Relaxed structures: YAlN2

Biaxial strain was applied to YAlN2 in the (10-10) plane. Positive strain is tensile. Indices refer to the conventional cell of the ordered crystal (P3m1). The atoms and the rest of the lattice relaxed, so that the only stress is the imposed one.

YAlN2 (P3m1), relaxed in r2SCAN (VASP):
{"group": "P3m1", "cell": {"a": 3.464, "c": 5.482}, "sites": [["Al", "1a", 0, 0, 0.9912], ["N", "1a", 0, 0, 0.6537], ["N", "1c", "2/3", "1/3", 0.0819], ["Y", "1c", "2/3", "1/3", 0.5096]]}

YAlN2 (P3m1), relaxed in SCAN (VASP):
{"group": "P3m1", "cell": {"a": 3.46, "c": 5.473}, "sites": [["Al", "1a", 0, 0, 0.9914], ["N", "1a", 0, 0, 0.6537], ["N", "1c", "2/3", "1/3", 0.0817], ["Y", "1c", "2/3", "1/3", 0.5096]]}

YAlN2 (P3m1), -0.5% biaxial strain in the (10-10) plane, relaxed in r2SCAN (VASP):
{"group": "Cm", "cell": {"a": 6.031, "b": 3.447, "c": 5.454, "beta": 90.12}, "sites": [["Al", "2a", 0.0001, 0, 0.0083], ["N", "2a", 0.1663, 0.5, 0.9186], ["N", "2a", 0.4993, 0.5, 0.3469], ["Y", "2a", 0.1677, 0.5, 0.4899]]}

YAlN2 (P3m1), -0.5% biaxial strain in the (10-10) plane, relaxed in PBEsol (VASP):
{"group": "Cm", "cell": {"a": 6.023, "b": 3.442, "c": 5.409, "beta": 90.11}, "sites": [["Al", "2a", 0, 0, 0.0065], ["N", "2a", 0.1665, 0.5, 0.9185], ["N", "2a", 0.4992, 0.5, 0.3492], ["Y", "2a", 0.1676, 0.5, 0.4894]]}

YAlN2 (P3m1), -1% biaxial strain in the (10-10) plane, relaxed in r2SCAN (VASP):
{"group": "Cm", "cell": {"a": 6.063, "b": 3.43, "c": 5.427, "beta": 90.23}, "sites": [["Al", "2a", 0.0002, 0, 0.0078], ["N", "2a", 0.1659, 0.5, 0.9191], ["N", "2a", 0.4985, 0.5, 0.3474], ["Y", "2a", 0.1687, 0.5, 0.4893]]}

YAlN2 (P3m1), -1% biaxial strain in the (10-10) plane, relaxed in PBEsol (VASP):
{"group": "Cm", "cell": {"a": 6.056, "b": 3.425, "c": 5.382, "beta": 90.21}, "sites": [["Al", "2a", 0.0001, 0, 0.0059], ["N", "2a", 0.1663, 0.5, 0.9191], ["N", "2a", 0.4984, 0.5, 0.3498], ["Y", "2a", 0.1685, 0.5, 0.4888]]}

YAlN2 (P3m1), -1.5% biaxial strain in the (10-10) plane, relaxed in r2SCAN (VASP):
{"group": "Cm", "cell": {"a": 6.096, "b": 3.412, "c": 5.4, "beta": 90.32}, "sites": [["Al", "2a", 0.0005, 0, 0.0073], ["N", "2a", 0.1656, 0.5, 0.9196], ["N", "2a", 0.4978, 0.5, 0.348], ["Y", "2a", 0.1695, 0.5, 0.4887]]}

YAlN2 (P3m1), -1.5% biaxial strain in the (10-10) plane, relaxed in PBEsol (VASP):
{"group": "Cm", "cell": {"a": 6.089, "b": 3.408, "c": 5.354, "beta": 90.32}, "sites": [["Al", "2a", 0.0002, 0, 0.0054], ["N", "2a", 0.1661, 0.5, 0.9197], ["N", "2a", 0.4976, 0.5, 0.3504], ["Y", "2a", 0.1694, 0.5, 0.4881]]}

YAlN2 (P3m1), -1.5% biaxial strain in the (10-10) plane, relaxed in SCAN (VASP):
{"group": "Cm", "cell": {"a": 6.09, "b": 3.408, "c": 5.391, "beta": 90.42}, "sites": [["Al", "2a", 0.0002, 0, 0.0072], ["N", "2a", 0.1649, 0.5, 0.9198], ["N", "2a", 0.4981, 0.5, 0.348], ["Y", "2a", 0.17, 0.5, 0.4886]]}

YAlN2 (P3m1), -1.5% biaxial strain in the (10-10) plane, other dimensions held, relaxed in r2SCAN (VASP):
{"group": "Cm", "cell": {"a": 6.0, "b": 3.412, "c": 5.4, "beta": 90.0}, "sites": [["Al", "2a", 0.0002, 0, 0.007], ["N", "2a", 0.1668, 0.5, 0.9194], ["N", "2a", 0.4986, 0.5, 0.3468], ["Y", "2a", 0.1676, 0.5, 0.4903]]}

YAlN2 (P3m1), -1.5% biaxial strain in the (10-10) plane, other dimensions held, relaxed in PBEsol (VASP):
{"group": "Cm", "cell": {"a": 5.992, "b": 3.408, "c": 5.354, "beta": 90.0}, "sites": [["Al", "2a", 0.0001, 0, 0.0051], ["N", "2a", 0.167, 0.5, 0.9194], ["N", "2a", 0.4986, 0.5, 0.3492], ["Y", "2a", 0.1676, 0.5, 0.4899]]}
